Trigonal AuSbAsBr from first principles

AuSbAsBr was derived from AuSbAsI (R3m; itself made from HgTe by substitution) by replacing I by Br.

How was it computed?
Structure relaxed by PBEsol in the program VASP. Relaxed separately: the machine-learned potential PET-MAD-S 1.6.

Computing times, on virtual CPUs of a shared server
Method | k-points | One run
PBEsol (VASP) | 11×11×11 | 2.7 min on 1 CPU
TPSS (VASP) | 11×11×11 | 6.7 min on 2 CPUs
PET-MAD-S 1.6 | n/a | under 1 s on 1 CPU
One run is the wall time to compute the 4-atom cell from scratch, at fixed geometry with those k-points, plus any analysis of its bands, orbitals and charges, which differs between methods.

A machine-learned potential finds that this structure, once disturbed, distorts and gains at least 13 meV per atom. The density of states is a broadened average over interpolated bands, and can be 20% or more from the value at the Fermi level itself. The formation energy's elemental references include the Br2 molecule. The Fermi velocity is from interpolated bands, which at times puts it 10 to 20% too low.

Where are the atoms?
The crystal is trigonal (R3m). Its primitive cell in fractional coordinates:
a, b, c = 3.833, 3.833, 8.007 Å; α, β, γ = 103.85°, 90°, 120°
As 0.1664 0.3327 0.4991
Sb 0.0344 0.0688 0.1032
Br 0.6075 0.2151 0.8226
Au 0.4417 0.8834 0.3251

What does the calculation predict?
Property | Method and value
Formation energy (eV/atom) | PBEsol gives −0.038, PET-MAD-S 1.6 gives 0.024
Volume per atom (Å³) | PBEsol gives 24.48, PET-MAD-S 1.6 gives 26.71
Density of states at E_F (states/eV per atom) | PBEsol gives 0.63
Mean Fermi velocity (10⁵ m/s) | PBEsol gives 5.3

It has no band gap in PBEsol.

What is known of its stability?
At 0 K, PET-MAD-S 1.6 finds almost no stiffness against one strain.